Relaxed structures: InSbS

In InSbS, one S atom in 12 was replaced by O, Se or Te. All runs used one cell of 36 atoms, in which the atoms and the lattice relaxed.

InSbS (C2/m), relaxed in r2SCAN+D3(BJ):
{"group": "C2/m", "cell": {"a": 12.28, "b": 3.985, "c": 7.867, "beta": 112.4}, "sites": [["In", "4i", 0.1761, 0, 0.1066], ["S", "4i", 0.1122, 0.5, 0.8895], ["Sb", "4i", 0.1592, 0, 0.449]]}

InSbS (C2/m), relaxed in rVV10:
{"group": "C2/m", "cell": {"a": 12.362, "b": 4.068, "c": 7.935, "beta": 114.26}, "sites": [["In", "4i", 0.1719, 0, 0.0999], ["S", "4i", 0.1087, 0.5, 0.8765], ["Sb", "4i", 0.1565, 0, 0.4462]]}

InSbS (C2/m), relaxed in r2SCAN+D3(BJ)-ATM:
{"group": "C2/m", "cell": {"a": 12.328, "b": 3.99, "c": 7.897, "beta": 112.29}, "sites": [["In", "4i", 0.1769, 0, 0.1073], ["S", "4i", 0.1128, 0.5, 0.8914], ["Sb", "4i", 0.1597, 0, 0.4485]]}

O substituting for S in InSbS (C2/m), 1 in 12, relaxed in r2SCAN+D3(BJ):
36
Lattice="3.0988 5.9478 7.2863 3.0988 -5.9478 7.2863 12.2377 0 0.064" pbc="T T T"
O 4.005 0 0.266
In 1.907 0 0.734
Sb 12.95 0 3.305
Sb 6.727 -1.953 3.354
Sb 6.727 1.953 3.354
Sb 2.572 -2.014 4.053
Sb 8.686 0 4.099
Sb 2.572 2.014 4.053
In 7.342 -4.102 6.529
S 4.757 -3.941 6.485
S 10.947 -1.996 6.517
S 4.859 0 6.531
S 10.947 1.996 6.517
S 4.757 3.941 6.485
In 7.342 4.102 6.529
In 13.536 -1.994 6.587
In 7.439 0 6.593
In 13.536 1.994 6.587
In 11.042 -3.952 8.138
S 7.537 -2.078 8.115
In 4.957 -1.999 8.096
In 11.064 0 8.084
In 4.957 1.999 8.096
S 7.537 2.078 8.115
In 11.042 3.952 8.138
S 13.624 -3.971 8.184
S 13.646 0 8.167
S 13.624 3.971 8.184
Sb 9.77 0 10.537
Sb 15.935 -2.004 10.635
Sb 15.935 2.004 10.635
Sb 11.707 -1.953 11.339
Sb 5.59 0 11.338
Sb 11.707 1.953 11.339
S 13.972 0 13.854
In 16.581 0 13.882

O substituting for S in InSbS (C2/m), 1 in 12, relaxed in rVV10:
36
Lattice="2.9887 6.0726 7.1782 2.9887 -6.0726 7.1782 12.3188 0 -0.1564" pbc="T T T"
O 4.058 0 0.263
In 1.902 0 0.671
Sb 12.958 0 3.042
Sb 6.665 -1.983 3.171
Sb 6.665 1.983 3.171
Sb 8.683 0 3.927
Sb 2.549 -2.058 4.014
Sb 2.549 2.058 4.014
S 10.904 -2.041 6.166
S 10.904 2.041 6.166
S 4.677 -4.029 6.27
S 4.768 0 6.311
S 4.677 4.029 6.27
In 7.314 -4.191 6.395
In 13.541 -2.038 6.36
In 13.541 2.038 6.36
In 7.314 4.191 6.395
In 7.398 0 6.462
In 10.925 -4.044 7.813
In 10.954 0 7.764
In 10.925 4.044 7.813
In 4.821 -2.041 7.911
In 4.821 2.041 7.911
S 13.559 -4.057 7.991
S 7.449 -2.121 8.021
S 13.581 0 7.972
S 7.449 2.121 8.021
S 13.559 4.057 7.991
Sb 9.605 0 10.249
Sb 15.831 -2.044 10.262
Sb 15.831 2.044 10.262
Sb 11.587 -2.004 11.046
Sb 11.587 2.004 11.046
Sb 5.459 0 11.184
S 13.829 0 13.373
In 16.489 0 13.544

O substituting for S in InSbS (C2/m), 1 in 12, relaxed in r2SCAN+D3(BJ)-ATM:
36
Lattice="3.1194 5.954 7.3249 3.1194 -5.954 7.3249 12.2827 0 0.0798" pbc="T T T"
O 4.014 0 0.261
In 1.917 0 0.74
Sb 13.009 0 3.332
Sb 6.767 -1.957 3.379
Sb 6.767 1.957 3.379
Sb 2.579 -2.017 4.076
Sb 8.718 0 4.135
Sb 2.579 2.017 4.076
S 4.783 -3.943 6.534
S 4.783 3.943 6.534
In 7.368 -4.106 6.564
S 10.996 -1.998 6.579
In 13.586 -1.995 6.628
S 4.887 0 6.581
In 7.468 0 6.63
S 10.996 1.998 6.579
In 13.586 1.995 6.628
In 7.368 4.106 6.564
S 7.572 -2.081 8.15
In 4.991 -2 8.144
In 11.124 0 8.144
In 4.991 2 8.144
S 7.572 2.081 8.15
In 11.102 -3.955 8.199
S 13.684 -3.975 8.224
S 13.706 0 8.207
In 11.102 3.955 8.199
S 13.684 3.975 8.224
Sb 9.83 0 10.6
Sb 16.013 -2.006 10.702
Sb 16.013 2.006 10.702
Sb 11.762 -1.953 11.414
Sb 5.616 0 11.4
Sb 11.762 1.953 11.414
S 14.041 0 13.957
In 16.65 0 13.963

Se substituting for S in InSbS (C2/m), 1 in 12, relaxed in r2SCAN+D3(BJ):
36
Lattice="3.1173 5.9885 7.2942 3.1173 -5.9885 7.2942 12.3131 0 0.0658" pbc="T T T"
In 1.806 0 0.78
Se 4.508 0 0.966
Sb 6.768 -2.011 3.301
Sb 12.876 0 3.336
Sb 6.768 2.011 3.301
Sb 2.496 -1.987 4.009
Sb 2.496 1.987 4.009
Sb 8.669 0 4.053
S 4.844 -3.992 6.493
In 7.434 -3.966 6.546
S 10.988 -1.993 6.539
S 4.824 0 6.486
In 7.414 0 6.53
S 10.988 1.993 6.539
S 4.844 3.992 6.493
In 7.434 3.966 6.546
In 13.576 -1.991 6.565
In 13.576 1.991 6.565
In 11.13 -3.991 8.111
S 13.718 -3.988 8.14
In 4.954 -1.992 8.069
S 7.542 -1.974 8.121
In 11.119 0 8.119
S 13.708 0 8.145
In 4.954 1.992 8.069
S 7.542 1.974 8.121
In 11.13 3.991 8.111
S 13.718 3.988 8.14
Sb 16.026 -1.99 10.622
Sb 9.89 0 10.613
Sb 16.026 1.99 10.622
Sb 5.638 0 11.307
Sb 11.809 -1.996 11.361
Sb 11.809 1.996 11.361
S 14.125 0 13.829
In 16.707 0 13.859

Se substituting for S in InSbS (C2/m), 1 in 12, relaxed in rVV10:
36
Lattice="3.0204 6.1149 7.1977 3.0204 -6.1149 7.1977 12.4037 0 -0.1373" pbc="T T T"
In 1.762 0 0.682
Se 4.515 0 1.005
Sb 12.883 0 3.076
Sb 6.75 -2.057 3.16
Sb 6.75 2.057 3.16
Sb 8.7 0 3.91
Sb 2.468 -2.026 3.952
Sb 2.468 2.026 3.952
S 10.959 -2.035 6.225
S 10.959 2.035 6.225
S 4.774 -4.073 6.267
In 13.598 -2.032 6.344
S 4.756 0 6.262
In 13.598 2.032 6.344
S 4.774 4.073 6.267
In 7.415 -4.049 6.44
In 7.396 0 6.42
In 7.415 4.049 6.44
In 11.052 -4.072 7.835
In 11.038 0 7.841
In 11.052 4.072 7.835
In 4.824 -2.033 7.879
In 4.824 2.033 7.879
S 13.69 -4.071 7.954
S 7.462 -2.013 8.046
S 13.679 0 7.961
S 7.462 2.013 8.046
S 13.69 4.071 7.954
Sb 15.942 -2.031 10.267
Sb 15.942 2.031 10.267
Sb 9.77 0 10.374
Sb 11.745 -2.033 11.125
Sb 11.745 2.033 11.125
Sb 5.516 0 11.158
S 13.999 0 13.425
In 16.63 0 13.543

Se substituting for S in InSbS (C2/m), 1 in 12, relaxed in r2SCAN+D3(BJ)-ATM:
36
Lattice="3.139 5.9951 7.333 3.139 -5.9951 7.333 12.3617 0 0.082" pbc="T T T"
In 1.824 0 0.794
Se 4.528 0 0.96
Sb 6.804 -2.013 3.32
Sb 6.804 2.013 3.32
Sb 12.939 0 3.368
Sb 2.506 -1.989 4.036
Sb 2.506 1.989 4.036
Sb 8.699 0 4.084
S 4.873 -3.997 6.547
S 4.853 0 6.54
S 4.873 3.997 6.547
In 7.463 -3.97 6.581
S 11.043 -1.996 6.597
In 13.631 -1.994 6.61
In 7.442 0 6.564
S 11.043 1.996 6.597
In 13.631 1.994 6.61
In 7.463 3.97 6.581
In 4.992 -1.994 8.12
In 4.992 1.994 8.12
In 11.192 -3.996 8.168
S 13.78 -3.993 8.183
S 7.581 -1.976 8.153
In 11.181 0 8.176
S 13.771 0 8.189
S 7.581 1.976 8.153
In 11.192 3.996 8.168
S 13.78 3.993 8.183
Sb 16.111 -1.992 10.693
Sb 9.949 0 10.672
Sb 16.111 1.992 10.693
Sb 11.861 -1.999 11.431
Sb 5.669 0 11.373
Sb 11.861 1.999 11.431
S 14.202 0 13.926
In 16.785 0 13.943

Te substituting for S in InSbS (C2/m), 1 in 12, relaxed in r2SCAN+D3(BJ):
36
Lattice="3.1537 6.0076 7.3249 3.1537 -6.0076 7.3249 12.3937 0 0.0952" pbc="T T T"
In 1.748 0 0.765
Te 4.617 0 1.185
Sb 6.866 -2.053 3.337
Sb 6.866 2.053 3.337
Sb 12.908 0 3.367
Sb 2.467 -1.976 3.996
Sb 2.467 1.976 3.996
Sb 8.726 0 4.086
S 4.904 -3.999 6.512
S 4.854 0 6.498
In 7.447 0 6.549
S 4.904 3.999 6.512
In 7.502 -3.936 6.591
S 11.068 -1.994 6.611
In 13.655 -1.987 6.596
S 11.068 1.994 6.611
In 13.655 1.987 6.596
In 7.502 3.936 6.591
In 4.99 -1.991 8.085
In 4.99 1.991 8.085
In 11.251 -3.998 8.171
S 13.838 -3.993 8.159
S 7.578 -1.943 8.156
In 11.218 0 8.194
S 13.81 0 8.179
S 7.578 1.943 8.156
In 11.251 3.998 8.171
S 13.838 3.993 8.159
Sb 16.15 -1.983 10.676
Sb 10.031 0 10.711
Sb 16.15 1.983 10.676
Sb 5.693 0 11.333
Sb 11.954 -1.996 11.456
Sb 11.954 1.996 11.456
S 14.274 0 13.931
In 16.847 0 13.92

Te substituting for S in InSbS (C2/m), 1 in 12, relaxed in rVV10:
36
Lattice="3.0513 6.1337 7.2309 3.0513 -6.1337 7.2309 12.4701 0 -0.1121" pbc="T T T"
In 1.687 0 0.643
Te 4.592 0 1.234
Sb 12.887 0 3.086
Sb 6.862 -2.102 3.217
Sb 6.862 2.102 3.217
Sb 2.423 -2.014 3.927
Sb 2.423 2.014 3.927
Sb 8.77 0 3.963
S 4.829 -4.076 6.272
S 11.013 -2.036 6.309
S 4.785 0 6.264
S 11.013 2.036 6.309
S 4.829 4.076 6.272
In 13.653 -2.026 6.361
In 13.653 2.026 6.361
In 7.477 -4.02 6.494
In 7.43 0 6.45
In 7.477 4.02 6.494
In 11.164 -4.076 7.912
In 4.848 -2.032 7.885
In 11.122 0 7.928
In 4.848 2.032 7.885
In 11.164 4.076 7.912
S 13.801 -4.073 7.96
S 13.768 0 7.983
S 13.801 4.073 7.96
S 7.488 -1.984 8.089
S 7.488 1.984 8.089
Sb 16.035 -2.024 10.303
Sb 16.035 2.024 10.303
Sb 9.904 0 10.487
Sb 11.891 -2.024 11.239
Sb 5.551 0 11.176
Sb 11.891 2.024 11.239
S 14.112 0 13.551
In 16.736 0 13.593

Te substituting for S in InSbS (C2/m), 1 in 12, relaxed in r2SCAN+D3(BJ)-ATM:
36
Lattice="3.178 6.0132 7.3662 3.178 -6.0132 7.3662 12.4398 0 0.117" pbc="T T T"
In 1.766 0 0.784
Te 4.639 0 1.181
Sb 6.899 -2.053 3.358
Sb 12.97 0 3.409
Sb 6.899 2.053 3.358
Sb 2.479 -1.977 4.024
Sb 2.479 1.977 4.024
Sb 8.755 0 4.12
S 4.934 -4.004 6.572
In 7.533 -3.941 6.63
In 13.713 -1.99 6.648
S 4.882 0 6.557
In 7.475 0 6.585
In 13.713 1.99 6.648
In 7.533 3.941 6.63
S 4.934 4.004 6.572
S 11.124 -1.996 6.675
S 11.124 1.996 6.675
In 5.03 -1.993 8.142
In 5.03 1.993 8.142
In 11.313 -4.003 8.233
S 13.901 -3.997 8.211
S 7.619 -1.945 8.191
S 13.874 0 8.229
S 7.619 1.945 8.191
In 11.313 4.003 8.233
S 13.901 3.997 8.211
In 11.281 0 8.256
Sb 16.237 -1.985 10.757
Sb 10.09 0 10.775
Sb 16.237 1.985 10.757
Sb 5.729 0 11.402
Sb 12.005 -2 11.531
Sb 12.005 2 11.531
S 14.356 0 14.035
In 16.93 0 14.014
